Relaxed structures: Y2ZrCo2

Films of Y2ZrCo2 with (100) faces were cut to different thicknesses. Each has the bulk's composition, and bare surfaces. Indices refer to the conventional cell of the ordered crystal (Immm). The in-plane lattice was held at the bulk's, and all atoms relaxed.

Y2ZrCo2 (Immm), relaxed in PBEsol:
{"group": "Immm", "cell": {"a": 3.744, "b": 5.713, "c": 9.185}, "sites": [["Co", "4g", 0, 0.2985, 0], ["Y", "4i", 0, 0, 0.3002], ["Zr", "2b", 0, 0.5, 0.5]]}

The (100) surface of Y2ZrCo2 (Immm), 3.8 Å film, relaxed in r2SCAN:
10
Lattice="5.7535 0 0 0 9.3995 0 0 0 14.8776" pbc="T T F"
Zr 0 0 6.043
Y 2.877 2.361 6.452
Y 2.877 7.038 6.452
Co 1.195 4.7 7.292
Co 4.559 4.7 7.292
Co 1.682 0 7.586
Co 4.072 0 7.586
Y 0 2.338 8.425
Y 0 7.061 8.425
Zr 2.877 4.7 8.835

The (100) surface of Y2ZrCo2 (Immm), 3.8 Å film, relaxed in PBEsol:
10
Lattice="5.7124 0 0 0 9.1841 0 0 0 14.8776" pbc="T T F"
Zr 0 0 6.04
Y 2.856 2.281 6.464
Y 2.856 6.903 6.464
Co 1.21 4.592 7.264
Co 4.502 4.592 7.264
Co 1.646 0 7.613
Co 4.066 0 7.613
Y 0 2.311 8.414
Y 0 6.873 8.414
Zr 2.856 4.592 8.838

The (100) surface of Y2ZrCo2 (Immm), 5.6 Å film, relaxed in r2SCAN:
15
Lattice="5.7535 0 0 0 9.3995 0 0 0 16.7553" pbc="T T F"
Y 2.877 2.173 6.455
Co 1.215 4.7 6.533
Co 4.538 4.7 6.533
Y 2.877 7.226 6.455
Zr 0 0 6.822
Co 1.79 0 8.378
Co 3.964 0 8.378
Y 0 2.99 8.378
Zr 2.877 4.7 8.378
Y 0 6.41 8.378
Zr 0 0 9.933
Co 1.215 4.7 10.223
Co 4.538 4.7 10.223
Y 2.877 2.173 10.301
Y 2.877 7.226 10.301

The (100) surface of Y2ZrCo2 (Immm), 5.6 Å film, relaxed in PBEsol:
15
Lattice="5.7124 0 0 0 9.1841 0 0 0 16.7553" pbc="T T F"
Y 2.856 2.116 6.473
Co 1.216 4.592 6.549
Co 4.496 4.592 6.549
Y 2.856 7.068 6.473
Zr 0 0 6.823
Co 1.764 0 8.378
Co 3.948 0 8.378
Y 0 2.902 8.378
Zr 2.856 4.592 8.378
Y 0 6.282 8.378
Zr 0 0 9.933
Co 1.216 4.592 10.207
Co 4.496 4.592 10.207
Y 2.856 2.116 10.283
Y 2.856 7.068 10.283

The (100) surface of Y2ZrCo2 (Immm), 7.5 Å film, relaxed in r2SCAN:
20
Lattice="5.7535 0 0 0 9.3995 0 0 0 18.6329" pbc="T T F"
Y 2.877 2.306 6.445
Y 2.877 7.093 6.445
Zr 0 0 6.585
Co 1.244 4.7 6.828
Co 4.51 4.7 6.828
Co 1.799 0 7.978
Co 3.955 0 7.978
Y 0 2.9 8.425
Y 0 6.499 8.425
Zr 2.877 4.7 8.701
Zr 0 0 9.932
Y 2.877 1.8 10.208
Y 2.877 7.6 10.208
Co 1.078 4.7 10.655
Co 4.676 4.7 10.655
Co 1.633 0 11.805
Co 4.121 0 11.805
Zr 2.877 4.7 12.048
Y 0 2.394 12.188
Y 0 7.006 12.188

The (100) surface of Y2ZrCo2 (Immm), 7.5 Å film, relaxed in PBEsol:
20
Lattice="5.7124 0 0 0 9.1841 0 0 0 18.6329" pbc="T T F"
Y 2.856 2.248 6.478
Y 2.856 6.936 6.478
Zr 0 0 6.581
Co 1.248 4.592 6.843
Co 4.464 4.592 6.843
Co 1.767 0 8.014
Co 3.945 0 8.014
Y 0 2.821 8.426
Y 0 6.363 8.426
Zr 2.856 4.592 8.717
Zr 0 0 9.916
Y 2.856 1.771 10.207
Y 2.856 7.414 10.207
Co 1.089 4.592 10.619
Co 4.624 4.592 10.619
Co 1.608 0 11.79
Co 4.104 0 11.79
Zr 2.856 4.592 12.052
Y 0 2.344 12.155
Y 0 6.84 12.155
